Crystal record: GaAl2B2Sb5 (R3m)

GaAl2B2Sb5 was modelled from GaAl2B2As5 (R3m; itself made from AlAs by substitution) by replacing As by Sb.

The geometry is from r2SCAN (our DFT code, 500 eV cutoff) under symmetry constraints. Single-point runs followed with the hybrid HSE06 (our DFT code).

Computing times, on virtual CPUs of a shared AMD EPYC server
Method | k-points | One run
r2SCAN (our DFT code) | 7×7×7 | 2.1 min on 1 CPU
r2SCAN (VASP) | 7×7×7 | not given
revTPSS (VASP) | 7×7×7 | not given
mTASK (VASP) | 7×7×7 | not given
HSE06 (our DFT code) | 4×4×4 | 65 s on 2 CPUs
CAM-B3LYP (our DFT code) | 4×4×4 | 1.7 min on 2 CPUs
One run is the wall time to compute the 10-atom cell from scratch, at fixed geometry with those k-points, plus any analysis of its bands, orbitals and charges, which differs between methods.

Spin-orbit coupling is left out of the properties listed below, though the crystal holds Sb. For the thermal conductivity, force constants were fitted to randomly displaced supercells, with k-meshes of their own, for the phonons' Boltzmann equation with three-phonon, four-phonon and isotope scattering. The crystal is perfect, ordered and at its 0 K volume, and conduction and scattering by electrons are left out. With r2SCAN or PBEsol, half of about 90 measured crystals came within a fifth and nine in ten within a factor of 2, not counting the softest and most anharmonic, for which no value is given. Where a gap was too narrow for Born charges, long-range dipole forces are left out, which in tests changed a value by up to about 10%. A random alloy can conduct several times less than an ordered one, and tens of times less if its masses differ widely. A learned potential lacks long-range dipole forces, and is typically 10 to 25% from DFT.

The crystal is trigonal (R3m). Its primitive cell in JSON:
{"lattice_angstrom": [[-4.1017, 0.0, 0.0], [2.0509, -3.5522, 0.0], [2.0509, 1.1841, 16.9559]], "species": ["B", "B", "Al", "Al", "Ga", "Sb", "Sb", "Sb", "Sb", "Sb"], "fractional": [[0.5933, 0.7967, 0.39], [0.8105, 0.4053, 0.2158], [0.0114, 0.0057, 0.0171], [0.1996, 0.5998, 0.7993], [0.3892, 0.1946, 0.5838], [0.3038, 0.6519, 0.9558], [0.4923, 0.2461, 0.7384], [0.6832, 0.8416, 0.5249], [0.8999, 0.45, 0.3499], [0.1167, 0.0583, 0.175]]}

Property | r2SCAN | HSE06
Band gap (eV) | 0.00 | 0.17
Formation energy (eV/atom) | 0.141 | n/a
Volume per atom (Å³) | 24.71 | n/a
Mean lattice thermal conductivity at 300 K (W/(m K)) | 21.3 | n/a

It has no band gap in r2SCAN. CAM-B3LYP typically makes a semiconductor's gap 2.5 eV too wide. The hybrid CAM-B3LYP in our DFT code disagrees on the band gap, giving 2.64 eV. PBEsol in our DFT code disagrees on the mean lattice thermal conductivity at 300 K, giving 15.2 W/(m K).

At 0 K, r2SCAN finds no imaginary vibration at the zone centre. In r2SCAN it is unstable against its elements.